Crystal record: Pb2GeSi5 (P3m1)

Pb2GeSi5 was built from Sn2GeSi5 (P3m1; itself made from Si by substitution) by replacing Sn by Pb.

The geometry is from r2SCAN (our DFT code, 500 eV cutoff) under symmetry constraints. Values from PBEsol (our DFT code) follow a separate relaxation.

Computing times, on virtual CPUs of a shared AMD EPYC server
Method | k-points | One run
r2SCAN (our DFT code) | 10×10×3 | 44 s on 1 CPU
PBEsol (our DFT code) | 10×10×3 | 30 s on 1 CPU
SCAN (VASP) | 10×10×3 | not given
r2SCAN-L (VASP) | 10×10×3 | not given
HSE06 (our DFT code) | 8×8×3 | 49 s on 4 CPUs
One run is the wall time to compute the 8-atom cell from scratch, at fixed geometry with those k-points, plus any analysis of its bands, orbitals and charges, which differs between methods.

For the thermal conductivity, force constants were fitted to randomly displaced supercells, with k-meshes of their own, for the phonons' Boltzmann equation with three-phonon, four-phonon and isotope scattering. The crystal is perfect, ordered and at its 0 K volume, and conduction and scattering by electrons are left out. With r2SCAN or PBEsol, half of about 90 measured crystals came within a fifth and nine in ten within a factor of 2, not counting the softest and most anharmonic, for which no value is given. Where a gap was too narrow for Born charges, long-range dipole forces are left out, which in tests changed a value by up to about 10%. A random alloy can conduct several times less than an ordered one, and tens of times less if its masses differ widely. A learned potential lacks long-range dipole forces, and is typically 10 to 25% from DFT.

The crystal is trigonal, P3m1 (No. 156), with a = 4.099 Å, c = 13.672 Å. Its sites are Si 1b (1/3, 2/3, 0.0090), 1c (2/3, 1/3, 0.2824), 1b (1/3, 2/3, 0.5536), 1c (2/3, 1/3, 0.7850), 1c (2/3, 1/3, 0.9590); Ge 1b (1/3, 2/3, 0.7299); Pb 1b (1/3, 2/3, 0.2052), 1c (2/3, 1/3, 0.4760).

Property | Method and value
Formation energy (eV/atom) | r2SCAN gives 0.316, PBEsol gives 0.327
Volume per atom (Å³) | r2SCAN gives 24.87, PBEsol gives 24.62
Mean lattice thermal conductivity at 300 K (W/(m K)) | r2SCAN gives 20.8, PBEsol gives 11.1
Bulk modulus (GPa) | PBEsol gives 62

It has no band gap in r2SCAN. It has none in HSE06 either.

At 0 K, r2SCAN finds no imaginary vibration at the zone centre. In r2SCAN it is unstable against its elements.